Relaxed structures: MgPb2Sn3S6

In MgPb2Sn3S6, every Sn atom was replaced by Zn or Hg. Each began in the structure of MgPb2Sn3S6, and the atoms and the lattice relaxed within its symmetry.

MgPb2Sn3S6 (P4/mmm), unstable to distortion according to a learned potential, relaxed in PBE (VASP):
{"group": "P4/mmm", "cell": {"a": 4.139, "c": 17.422}, "sites": [["Mg", "1c", 0.5, 0.5, 0], ["Pb", "2h", 0.5, 0.5, 0.3304], ["S", "1a", 0, 0, 0], ["S", "1d", 0.5, 0.5, 0.5], ["S", "2g", 0, 0, 0.3338], ["S", "2h", 0.5, 0.5, 0.1454], ["Sn", "1b", 0, 0, 0.5], ["Sn", "2g", 0, 0, 0.155]]}

MgPb2Zn3S6 (P4/mmm), unstable to distortion according to a learned potential, relaxed in PBE (VASP):
{"group": "P4/mmm", "cell": {"a": 3.863, "c": 17.507}, "sites": [["Mg", "1c", 0.5, 0.5, 0], ["Pb", "2h", 0.5, 0.5, 0.3348], ["S", "1a", 0, 0, 0], ["S", "1d", 0.5, 0.5, 0.5], ["S", "2g", 0, 0, 0.3642], ["S", "2h", 0.5, 0.5, 0.1473], ["Zn", "1b", 0, 0, 0.5], ["Zn", "2g", 0, 0, 0.1375]]}

MgPb2Hg3S6 (P4/mmm), unstable to distortion according to a learned potential, relaxed in PBE (VASP):
{"group": "P4/mmm", "cell": {"a": 4.053, "c": 16.891}, "sites": [["Hg", "1b", 0, 0, 0.5], ["Hg", "2g", 0, 0, 0.1576], ["Mg", "1c", 0.5, 0.5, 0], ["Pb", "2h", 0.5, 0.5, 0.325], ["S", "1a", 0, 0, 0], ["S", "1d", 0.5, 0.5, 0.5], ["S", "2g", 0, 0, 0.3194], ["S", "2h", 0.5, 0.5, 0.1504]]}

MgPb2Zn3S6 (P4/mmm), held on the lattice of MgPb2Sn3S6, relaxed in PBE (VASP):
{"group": "P4/mmm", "cell": {"a": 4.139, "c": 17.423}, "sites": [["Mg", "1c", 0.5, 0.5, 0], ["Pb", "2h", 0.5, 0.5, 0.3442], ["S", "1a", 0, 0, 0], ["S", "1d", 0.5, 0.5, 0.5], ["S", "2g", 0, 0, 0.3655], ["S", "2h", 0.5, 0.5, 0.1443], ["Zn", "1b", 0, 0, 0.5], ["Zn", "2g", 0, 0, 0.1346]]}
